Relaxed structures from a DFT study of Na on Al's site in Al2O3 (R-3c)

They can include metastable forms, forms that only their symmetry keeps from distorting, and reference structures, such as a clean host or a free molecule. Many lattices were held, and may come from another functional.

A supercell with the defect (31 Al, 1 Na and 48 O atoms, charge -2), relaxed in r2SCAN:
80
Lattice="-4.7539 -8.2341 0 -9.5079 0 0 -4.7539 -2.7447 -8.6536" pbc="T T T"
Al -14.262 -8.234 -8.411
Al -9.497 -8.229 -8.406
Al -11.886 -4.129 -8.406
Al -7.141 -4.11 -8.406
O -13.401 -9.579 -7.569
O -8.454 -9.424 -7.624
O -15.857 -8.307 -7.569
O -11.15 -8.341 -7.572
O -13.528 -6.815 -7.569
O -8.767 -6.725 -7.576
O -10.95 -5.513 -7.576
O -6.216 -5.485 -7.572
O -13.441 -4.436 -7.624
O -8.806 -4.228 -7.576
O -11.158 -2.64 -7.572
O -6.628 -2.608 -7.624
Na -4.754 -2.746 -6.869
Al -11.899 -6.875 -6.731
Al -7.112 -6.867 -6.731
Al -9.512 -2.726 -6.731
Al -16.695 -9.627 -6.257
Al -11.84 -9.645 -6.257
Al -9.508 -5.49 -6.255
Al -14.251 -5.432 -6.257
O -14.998 -9.717 -5.404
O -12.611 -8.132 -5.404
O -7.856 -8.108 -5.396
O -15.177 -6.856 -5.404
O -10.425 -6.857 -5.404
O -12.601 -5.614 -5.396
O -7.865 -5.602 -5.404
O -10.234 -4.013 -5.404
O -8.068 -2.75 -5.396
O -10.305 -9.658 -5.302
O -5.501 -4.098 -5.302
O -12.718 -2.716 -5.301
Al -14.262 -8.235 -4.583
Al -9.516 -8.239 -4.561
Al -11.885 -4.109 -4.561
Al -7.124 -4.122 -4.561
Al -4.754 -2.745 -4.208
Al -11.888 -6.861 -4.092
Al -7.13 -6.864 -4.092
Al -9.506 -2.743 -4.092
O -8.788 -6.964 -3.253
O -11.146 -5.374 -3.254
O -8.59 -4.129 -3.254
O -10.983 -8.206 -3.203
O -6.209 -8.236 -3.245
O -13.536 -6.973 -3.245
O -6.418 -5.408 -3.203
O -3.823 -4.107 -3.24
O -11.122 -2.853 -3.203
O -6.399 -2.869 -3.239
O -8.78 -1.257 -3.245
O -4.04 -1.256 -3.24
Al -9.508 -5.49 -2.4
Al -4.74 -5.479 -2.407
Al -7.129 -1.39 -2.407
Al -2.393 -1.366 -2.407
Al -14.262 -8.234 -1.911
Al -9.526 -8.238 -1.936
Al -11.879 -4.099 -1.936
Al -7.118 -4.131 -1.936
O -12.617 -8.35 -1.072
O -7.886 -8.344 -1.131
O -5.478 -6.754 -1.073
O -10.244 -6.747 -1.089
O -12.789 -5.467 -1.131
O -8.052 -5.499 -1.089
O -10.228 -4.226 -1.089
O -5.475 -4.231 -1.077
O -7.848 -2.66 -1.132
O -3.108 -2.628 -1.078
O -10.429 -1.368 -1.072
O -5.679 -1.378 -1.077
Al -7.157 -6.883 -0.229
Al -11.89 -6.83 -0.229
Al -9.477 -2.757 -0.229
Al -4.754 -2.745 -0.235

A supercell with the defect (63 Al, 1 Na and 96 O atoms, charge -2), relaxed in r2SCAN:
160
Lattice="9.5079 -5.4894 -4.3268 0 10.9788 -4.3268 9.5079 5.4894 4.3268" pbc="T T T"
Na 9.508 5.489 -6.877
Al 9.514 2.807 -6.251
Al 7.181 6.825 -6.251
Al 11.827 6.836 -6.251
O 8.782 -1.477 -5.412
O 8.585 1.369 -5.411
O 11.173 2.622 -5.4
O 6.191 5.481 -5.4
O 13.537 6.751 -5.411
O 6.401 8.348 -5.411
O 11.158 8.365 -5.4
O 8.76 4.138 -5.294
O 11.052 5.518 -5.294
O 8.711 6.812 -5.294
Al 9.511 0.01 -4.574
Al 7.137 4.111 -4.557
Al 11.887 4.126 -4.557
Al 4.76 8.227 -4.574
Al 9.499 8.232 -4.557
Al 14.252 8.232 -4.574
Al 9.508 5.489 -4.201
Al 9.517 -2.737 -4.076
Al 7.134 1.372 -4.085
Al 11.885 1.378 -4.096
Al 4.759 5.486 -4.096
Al 14.26 5.492 -4.085
Al 2.379 9.595 -4.076
Al 7.129 9.604 -4.085
Al 11.879 9.604 -4.096
Al 16.627 9.611 -4.076
O 10.572 -3.926 -3.296
O 10.237 -1.227 -3.253
O 12.805 0.003 -3.252
O 3.107 5.377 -3.252
O 3.327 8.216 -3.253
O 0.822 9.275 -3.296
O 14.959 9.479 -3.253
O 12.61 11.089 -3.252
O 17.129 11.118 -3.296
O 7.86 -2.845 -3.246
O 5.479 -1.25 -3.246
O 8.046 -0.001 -3.242
O 5.479 1.261 -3.244
O 10.234 1.275 -3.247
O 7.835 2.829 -3.199
O 12.62 2.853 -3.243
O 5.668 4.112 -3.243
O 10.44 4.122 -3.223
O 15.184 4.115 -3.244
O 7.857 5.366 -3.223
O 12.648 5.371 -3.199
O 17.358 5.37 -3.246
O 5.495 6.968 -3.247
O 10.226 6.981 -3.223
O 14.993 6.969 -3.242
O 12.794 8.225 -3.247
O 17.549 8.23 -3.246
O 8.04 8.269 -3.199
O 5.484 9.5 -3.242
O 10.235 9.503 -3.243
O 3.113 11.083 -3.246
O 7.86 11.092 -3.244
O 5.686 12.347 -3.246
Al 7.13 -1.386 -2.398
Al 11.887 -1.39 -2.415
Al 4.754 2.745 -2.404
Al 14.261 2.745 -2.404
Al 9.507 2.76 -2.413
Al 2.36 6.868 -2.415
Al 7.145 6.855 -2.413
Al 11.871 6.853 -2.413
Al 16.65 6.868 -2.398
Al 4.742 10.986 -2.398
Al 9.508 10.979 -2.404
Al 14.275 10.99 -2.415
Al 4.75 -0.001 -1.922
Al 9.509 0.005 -1.93
Al 14.249 0.001 -1.94
Al 2.384 4.128 -1.94
Al 7.137 4.12 -1.926
Al 11.879 4.121 -1.926
Al 16.641 4.114 -1.922
Al 4.757 8.23 -1.93
Al 9.507 8.227 -1.926
Al 14.257 8.233 -1.93
Al 11.89 12.34 -1.94
Al 7.132 12.354 -1.922
O 3.837 -1.377 -1.086
O 8.586 -1.356 -1.073
O 13.34 -1.364 -1.08
O 1.652 -0.112 -1.075
O 6.399 -0.107 -1.08
O 11.157 -0.103 -1.088
O 15.882 -0.11 -1.133
O 4.03 1.487 -1.087
O 8.782 1.483 -1.076
O 13.522 1.488 -1.101
O 18.286 1.487 -1.075
O 6.213 2.746 -1.075
O 10.963 2.747 -1.079
O 15.712 2.747 -1.087
O 1.471 2.769 -1.133
O 4.035 4.014 -1.101
O 8.779 4.006 -1.068
O 13.531 4.008 -1.075
O 1.657 5.597 -1.08
O 6.405 5.601 -1.079
O 11.157 5.6 -1.068
O 15.908 5.595 -1.08
O 3.84 6.857 -1.088
O 8.587 6.862 -1.068
O 13.339 6.864 -1.076
O 6.401 8.121 -1.076
O 11.155 8.121 -1.079
O 15.896 8.114 -1.073
O 4.04 9.71 -1.073
O 8.779 9.715 -1.075
O 13.526 9.714 -1.089
O 6.215 10.979 -1.08
O 10.966 10.967 -1.101
O 8.78 12.234 -1.087
O 13.526 12.235 -1.08
O 6.396 13.833 -1.086
O 11.17 13.809 -1.133
O 8.585 15.093 -1.075
Al 2.379 1.41 -0.227
Al 7.136 1.37 -0.238
Al 11.883 1.373 -0.248
Al 16.604 1.356 -0.227
Al 4.755 5.491 -0.248
Al 9.508 5.489 -0.229
Al 14.261 5.495 -0.238
Al 7.126 9.603 -0.238
Al 11.885 9.605 -0.248
Al 9.539 13.702 -0.227
Al 9.508 2.745 0.238
Al 4.777 2.751 0.237
Al 14.244 2.762 0.237
Al 7.131 6.861 0.238
Al 11.884 6.862 0.238
Al 9.502 10.955 0.237
O 10.423 1.364 1.069
O 15.107 1.423 1.085
O 7.86 2.638 1.085
O 12.599 2.639 1.063
O 3.187 2.673 1.085
O 5.494 4.237 1.063
O 10.231 4.229 1.084
O 8.054 5.493 1.084
O 12.801 5.488 1.085
O 10.238 6.747 1.084
O 5.478 6.759 1.069
O 7.862 8.342 1.085
O 12.622 8.344 1.069
O 10.43 9.592 1.063
O 10.229 12.371 1.085
Al 7.128 4.128 1.932
Al 11.876 4.11 1.932
Al 9.518 8.231 1.932
Al 9.508 5.489 2.429

A supercell with the defect (31 Al, 1 Na and 48 O atoms, charge -2), relaxed in HSE06:
80
Lattice="-4.7509 -8.2288 0 -9.5018 0 0 -4.7509 -2.7429 -8.6486" pbc="T T T"
Al -14.254 -8.229 -8.405
Al -9.491 -8.221 -8.402
Al -11.877 -4.128 -8.402
Al -7.139 -4.108 -8.402
O -13.394 -9.572 -7.565
O -8.445 -9.412 -7.622
O -15.847 -8.3 -7.564
O -11.142 -8.335 -7.567
O -13.52 -6.812 -7.565
O -8.762 -6.719 -7.572
O -10.943 -5.51 -7.572
O -6.213 -5.481 -7.567
O -13.431 -4.438 -7.621
O -8.803 -4.225 -7.572
O -11.152 -2.638 -7.567
O -6.631 -2.605 -7.622
Na -4.752 -2.743 -6.881
Al -11.892 -6.871 -6.729
Al -7.108 -6.863 -6.729
Al -9.507 -2.724 -6.729
Al -16.684 -9.619 -6.253
Al -11.835 -9.638 -6.253
Al -9.503 -5.486 -6.251
Al -14.242 -5.43 -6.253
O -14.989 -9.711 -5.401
O -12.604 -8.127 -5.401
O -7.851 -8.102 -5.393
O -15.168 -6.852 -5.4
O -10.419 -6.852 -5.401
O -12.593 -5.61 -5.393
O -7.86 -5.599 -5.401
O -10.228 -4.01 -5.402
O -8.063 -2.748 -5.393
O -10.3 -9.651 -5.299
O -5.497 -4.096 -5.299
O -12.71 -2.713 -5.298
Al -14.253 -8.229 -4.581
Al -9.511 -8.233 -4.56
Al -11.877 -4.106 -4.56
Al -7.12 -4.12 -4.56
Al -4.752 -2.743 -4.208
Al -11.881 -6.856 -4.089
Al -7.127 -6.86 -4.089
Al -9.5 -2.741 -4.089
O -8.783 -6.959 -3.252
O -11.139 -5.37 -3.253
O -8.585 -4.126 -3.253
O -10.978 -8.201 -3.201
O -6.205 -8.23 -3.244
O -13.528 -6.969 -3.243
O -6.414 -5.404 -3.201
O -3.821 -4.104 -3.238
O -6.395 -2.868 -3.238
O -11.116 -2.85 -3.2
O -8.775 -1.256 -3.244
O -4.038 -1.254 -3.239
Al -9.502 -5.486 -2.4
Al -4.737 -5.475 -2.407
Al -7.125 -1.39 -2.407
Al -2.393 -1.364 -2.407
Al -14.254 -8.229 -1.91
Al -9.521 -8.233 -1.935
Al -11.872 -4.096 -1.935
Al -7.114 -4.129 -1.936
O -12.61 -8.345 -1.071
O -7.883 -8.339 -1.132
O -10.239 -6.742 -1.089
O -5.474 -6.749 -1.071
O -12.781 -5.463 -1.133
O -8.048 -5.495 -1.089
O -10.221 -4.223 -1.089
O -5.471 -4.229 -1.077
O -7.843 -2.659 -1.134
O -3.107 -2.625 -1.078
O -10.423 -1.366 -1.071
O -5.677 -1.378 -1.077
Al -7.154 -6.878 -0.231
Al -11.883 -6.824 -0.231
Al -9.471 -2.756 -0.231
Al -4.751 -2.743 -0.236

A supercell with the defect (31 Al, 1 Na and 48 O atoms, charge -2), relaxed in PBEsol:
80
Lattice="-4.7727 -8.2666 0 -9.5455 0 0 -4.7727 -2.7555 -8.6721" pbc="T T T"
Al -14.319 -8.266 -8.427
Al -9.535 -8.26 -8.422
Al -11.932 -4.146 -8.422
Al -7.171 -4.126 -8.422
O -13.452 -9.615 -7.584
O -8.485 -9.458 -7.639
O -11.195 -8.374 -7.589
O -15.92 -8.342 -7.584
O -13.585 -6.841 -7.584
O -8.803 -6.749 -7.594
O -10.992 -5.535 -7.594
O -6.24 -5.507 -7.59
O -13.494 -4.457 -7.638
O -8.843 -4.246 -7.593
O -11.203 -2.648 -7.589
O -6.66 -2.617 -7.639
Na -4.774 -2.756 -6.902
Al -11.947 -6.902 -6.75
Al -7.141 -6.895 -6.75
Al -9.55 -2.737 -6.75
Al -16.759 -9.663 -6.268
Al -11.89 -9.681 -6.268
Al -14.308 -5.456 -6.268
Al -9.546 -5.511 -6.267
O -15.058 -9.758 -5.416
O -12.66 -8.163 -5.416
O -7.886 -8.138 -5.407
O -15.239 -6.883 -5.415
O -10.469 -6.884 -5.416
O -12.65 -5.638 -5.407
O -7.895 -5.626 -5.417
O -10.274 -4.027 -5.417
O -8.102 -2.76 -5.407
O -10.347 -9.698 -5.314
O -5.521 -4.113 -5.314
O -12.771 -2.725 -5.314
Al -14.319 -8.267 -4.596
Al -9.555 -8.271 -4.575
Al -11.932 -4.124 -4.575
Al -7.152 -4.139 -4.575
Al -4.774 -2.756 -4.217
Al -11.935 -6.888 -4.098
Al -7.159 -6.892 -4.098
Al -9.544 -2.753 -4.098
O -6.231 -8.269 -3.253
O -13.591 -7.002 -3.252
O -8.824 -6.993 -3.261
O -11.192 -5.393 -3.261
O -8.623 -4.145 -3.262
O -8.816 -1.26 -3.253
O -11.026 -8.237 -3.21
O -6.446 -5.428 -3.21
O -3.837 -4.122 -3.248
O -11.166 -2.865 -3.209
O -6.424 -2.882 -3.247
O -4.059 -1.26 -3.248
Al -9.546 -5.511 -2.409
Al -4.76 -5.5 -2.417
Al -7.157 -1.395 -2.417
Al -2.404 -1.372 -2.417
Al -14.319 -8.267 -1.914
Al -9.564 -8.27 -1.938
Al -11.927 -4.116 -1.938
Al -7.147 -4.147 -1.939
O -12.666 -8.385 -1.074
O -7.917 -8.379 -1.134
O -10.284 -6.772 -1.092
O -5.499 -6.779 -1.075
O -12.843 -5.489 -1.134
O -8.087 -5.52 -1.092
O -10.268 -4.245 -1.092
O -5.496 -4.249 -1.081
O -7.879 -2.669 -1.136
O -3.12 -2.637 -1.081
O -10.473 -1.373 -1.074
O -5.704 -1.384 -1.081
Al -11.937 -6.856 -0.233
Al -7.186 -6.909 -0.233
Al -9.515 -2.768 -0.233
Al -4.773 -2.756 -0.239
